Relaxed structures: Cs2TlFeF6

In Cs2TlFeF6, every Fe atom was replaced by V, Mn, Ni or In. Each began in the structure of Cs2TlFeF6, and the atoms and the lattice relaxed within its symmetry.

Cs2TlVF6 (Fm-3m), spin-polarized, relaxed in PBE (VASP):
{"group": "Fm-3m", "cell": {"a": 9.375}, "sites": [["Cs", "8c", 0.25, 0.25, 0.25], ["F", "24e", 0, 0, 0.2101], ["Tl", "4b", 0, 0, 0.5], ["V", "4a", 0, 0, 0]]}

Cs2TlMnF6 (Fm-3m), spin-polarized, unstable to distortion according to a learned potential, relaxed in PBE (VASP):
{"group": "Fm-3m", "cell": {"a": 9.326}, "sites": [["Cs", "8c", 0.25, 0.25, 0.25], ["F", "24e", 0, 0, 0.2112], ["Mn", "4a", 0, 0, 0], ["Tl", "4b", 0, 0, 0.5]]}

Cs2TlInF6 (Fm-3m), relaxed in PBE (VASP):
{"group": "Fm-3m", "cell": {"a": 9.627}, "sites": [["Cs", "8c", 0.25, 0.25, 0.25], ["F", "24e", 0, 0, 0.2198], ["In", "4a", 0, 0, 0], ["Tl", "4b", 0, 0, 0.5]]}

Cs2TlInF6 (Fm-3m), held on the lattice of Cs2TlFeF6, relaxed in PBE (VASP):
{"group": "Fm-3m", "cell": {"a": 9.375}, "sites": [["Cs", "8c", 0.25, 0.25, 0.25], ["F", "24e", 0, 0, 0.2233], ["In", "4a", 0, 0, 0], ["Tl", "4b", 0, 0, 0.5]]}
